Cd2ZnSb2 (P3m1)

Cd2ZnSb2 was modelled from Mg2ZnSb2 (P3m1) by replacing Mg by Cd.

Method
The geometry is from PBEsol (VASP, 450 eV cutoff) under symmetry constraints. Values from the hybrid HSE06 (VASP) and the machine-learned potential PET-MAD-S 1.6 follow a separate relaxation.

Computing times, on virtual CPUs of a shared Intel Xeon server
Method | k-points | One run
PBEsol (VASP) | 9×9×5 | 47 s on 1 CPU
SCAN+rVV10 (VASP) | 9×9×5 | 3.4 min on 2 CPUs
HSE06 (VASP) | 8×8×4 | 7.8 min on 16 CPUs
PET-MAD-S 1.6 | n/a | under 1 s on 1 CPU
One run is the wall time to compute the 5-atom cell from scratch, at fixed geometry with those k-points, plus any analysis of its bands, orbitals and charges, which differs between methods. HSE06 (VASP) takes its exact exchange from every second k-point along each axis.

HSE06 tends to make a metal's bands too wide and its moments too large, so a GGA is often nearer to measurement. The density of states is a broadened average over interpolated bands, and can be 20% or more from the value at the Fermi level itself.

Structure
The crystal is trigonal (P3m1). Its primitive cell in POSCAR format:
Cd2ZnSb2
1.0
4.3743 0 0
-2.1872 3.7883 0
0 0 7.5237
Cd Zn Sb
2 1 2
Direct
0 0 0.9803
0.3333 0.6667 0.3788
0.6667 0.3333 0.7639
0 0 0.6047
0.6667 0.3333 0.1557

Properties
Formation energy (eV/atom): PBEsol gives 0.052, HSE06 gives −0.019, PET-MAD-S 1.6 gives −0.016
Volume per atom (Å³): PBEsol gives 24.94, HSE06 gives 25.98, PET-MAD-S 1.6 gives 25.79
Bulk modulus (GPa): PBEsol gives 53, PET-MAD-S 1.6 gives 46
Density of states at E_F (states/eV per atom): PBEsol gives 0.30, HSE06 gives 0.21
Shear modulus (GPa): PBEsol gives 15, PET-MAD-S 1.6 gives 13
Debye temperature from elasticity (K): PBEsol gives 165, PET-MAD-S 1.6 gives 159
Highest phonon at Γ (cm⁻¹): PBEsol gives 148, PET-MAD-S 1.6 gives 149

It has no band gap in PBEsol. It has none in HSE06 either.

Stability
At 0 K, PBEsol finds no imaginary vibration at the zone centre. In PBEsol it is unstable against its elements.